Cubic CsLiTeO4 from first principles

This crystal was built from CsLiSeO4 (F-43m) by replacing Se by Te.

How was it computed?
Structure relaxed by r2SCAN in our DFT code. Also run on that structure: the hybrid HSE06 (VASP). Relaxed separately: PBEsol (our DFT code) and the machine-learned potential SevenNet-l3i5.

Computing times, on virtual CPUs of a shared AMD EPYC server
Method | k-points | One run
r2SCAN (our DFT code) | 6×6×6 | 24 s on 1 CPU
PBEsol (our DFT code) | 6×6×6 | 20 s on 1 CPU
r2SCAN+D4 (our DFT code) | 6×6×6 | 14 s on 1 CPU
v2-sregTM (VASP) | 6×6×6 | not given
HSE06 (VASP) | 3×3×3 | not given
r2SCANh (our DFT code) | 3×3×3 | 40 s on 1 CPU
HSE06+BSE (VASP) | 6×6×6 | not given
SevenNet-l3i5 | n/a | under 1 s on 1 CPU
One run is the wall time to compute the 7-atom cell from scratch, at fixed geometry with those k-points, plus any analysis of its bands, orbitals and charges, which differs between methods. The time of a method with +BSE in its name includes its semilocal bands and screening, but not the run whose gap it borrows.

A machine-learned potential finds that this structure, once disturbed, distorts and gains at least 19 meV per atom. Spin-orbit coupling is left out of the properties listed below, though the crystal holds Te.

Where are the atoms?
The crystal is cubic (F-43m). Its primitive cell in fractional coordinates:
a, b, c = 6.018, 6.018, 6.018 Å; α, β, γ = 60°, 60°, 60°
Li 0.75 0.75 0.75
O 0.6226 0.1321 0.6226
O 0.6226 0.6226 0.1321
O 0.6226 0.6226 0.6226
O 0.1321 0.6226 0.6226
Te 0.5 0.5 0.5
Cs 0 0 0

What does the calculation predict?
Property | Method and value
Band gap (eV) | r2SCAN gives 3.66, HSE06 gives 4.85, PBEsol gives 2.95
Formation energy (eV/atom) | r2SCAN gives −1.540, PBEsol gives −1.441, SevenNet-l3i5 gives −1.431
Volume per atom (Å³) | r2SCAN gives 22.02, PBEsol gives 22.12, SevenNet-l3i5 gives 23.82
Mean static permittivity | r2SCAN gives 8.6
Bulk modulus (GPa) | PBEsol gives 32, SevenNet-l3i5 gives 26
Harmonic-mean electron mass (m_e) | r2SCAN gives 0.711, PBEsol gives 0.728
Long-wavelength refractive index | r2SCAN gives 1.54, PBEsol gives 1.58

In r2SCAN the gap is direct; the valence edge is mainly O p. Excitons were added by the Bethe-Salpeter equation (HSE06+BSE, in VASP), on PBEsol bands moved rigidly to the gap of HSE06. In tests, such excitons' binding energies lay up to 35% above those of published calculations. The ions are held still. In a polar crystal their screening weakens the real binding, at times severalfold if it is well under 1 eV. HSE06's gap is often 1 to 3 eV too narrow in a wide-gap crystal, and about 1 eV in a thin film, which puts the excitons too low by as much, and an index up to 15% too high. In HSE06+BSE, the lowest direct exciton's binding energy is 2.53 eV and the lowest bright exciton's energy is 3.46 eV. The binding energy counts from the smallest direct gap, and that exciton is dark or weak.

What is known of its stability?
At 0 K, r2SCAN finds it unstable, with imaginary vibration at the zone centre (down to 98i cm⁻¹).